Relaxed structures: Zr3GeO8

In Zr3GeO8, one Zr atom in 6 (8-fold site) was replaced by Li or Rh. All runs used one cell of 24 atoms, in which the atoms and the lattice relaxed.

Li substituting for Zr (8-fold site) in Zr3GeO8 (I-42m), 1 in 6, spin-polarized, relaxed in r2SCAN:
{"group": "Amm2", "cell": {"a": 7.158, "b": 7.274, "c": 10.113}, "sites": [["Ge", "2a", 0, 0, 0.4972], ["Ge", "2b", 0.5, 0, 0.986], ["Li", "2a", 0, 0, 0.9986], ["O", "4c", 0.2121, 0, 0.5895], ["O", "4c", 0.2226, 0, 0.8533], ["O", "4c", 0.3041, 0, 0.0981], ["O", "4c", 0.3074, 0, 0.3325], ["O", "4d", 0, 0.2009, 0.399], ["O", "4d", 0, 0.2129, 0.156], ["O", "4e", 0.5, 0.1888, 0.6623], ["O", "4e", 0.5, 0.222, 0.9139], ["Zr", "2b", 0.5, 0, 0.5004], ["Zr", "8f", 0.2462, 0.2427, 0.7522]]}

Li substituting for Zr (8-fold site) in Zr3GeO8 (I-42m), 1 in 6, spin-polarized, relaxed in PBEsol:
{"group": "Amm2", "cell": {"a": 7.168, "b": 7.199, "c": 10.114}, "sites": [["Ge", "2a", 0, 0, 0.4982], ["Ge", "2b", 0.5, 0, 0.9944], ["Li", "2a", 0, 0, 0.9973], ["O", "4c", 0.214, 0, 0.5897], ["O", "4c", 0.2182, 0, 0.8479], ["O", "4c", 0.3013, 0, 0.1017], ["O", "4c", 0.3056, 0, 0.3384], ["O", "4d", 0, 0.201, 0.3961], ["O", "4d", 0, 0.2152, 0.1531], ["O", "4e", 0.5, 0.1895, 0.6624], ["O", "4e", 0.5, 0.2203, 0.914], ["Zr", "2b", 0.5, 0, 0.5006], ["Zr", "8f", 0.2446, 0.2455, 0.7507]]}

Rh substituting for Zr (8-fold site) in Zr3GeO8 (I-42m), 1 in 6, spin-polarized, relaxed in r2SCAN:
{"group": "Amm2", "cell": {"a": 7.061, "b": 7.111, "c": 10.556}, "sites": [["Ge", "2a", 0, 0, 0.5097], ["Ge", "2b", 0.5, 0, 0.004], ["O", "4c", 0.1898, 0, 0.8397], ["O", "4c", 0.2189, 0, 0.591], ["O", "4c", 0.2784, 0, 0.0892], ["O", "4c", 0.3053, 0, 0.3415], ["O", "4d", 0, 0.212, 0.4154], ["O", "4d", 0, 0.2151, 0.1684], ["O", "4e", 0.5, 0.2003, 0.6578], ["O", "4e", 0.5, 0.2095, 0.9113], ["Rh", "2a", 0, 0, 0.9647], ["Zr", "2b", 0.5, 0, 0.5019], ["Zr", "8f", 0.25, 0.2421, 0.2478]]}

Rh substituting for Zr (8-fold site) in Zr3GeO8 (I-42m), 1 in 6, spin-polarized, relaxed in PBEsol:
{"group": "Amm2", "cell": {"a": 7.043, "b": 7.074, "c": 10.478}, "sites": [["Ge", "2a", 0, 0, 0.5111], ["Ge", "2b", 0.5, 0, 0.005], ["O", "4c", 0.1899, 0, 0.8403], ["O", "4c", 0.2218, 0, 0.5924], ["O", "4c", 0.2743, 0, 0.09], ["O", "4c", 0.304, 0, 0.3423], ["O", "4d", 0, 0.2134, 0.414], ["O", "4d", 0, 0.2179, 0.166], ["O", "4e", 0.5, 0.2039, 0.6562], ["O", "4e", 0.5, 0.2106, 0.9096], ["Rh", "2a", 0, 0, 0.9677], ["Zr", "2b", 0.5, 0, 0.5013], ["Zr", "8f", 0.25, 0.2435, 0.2483]]}
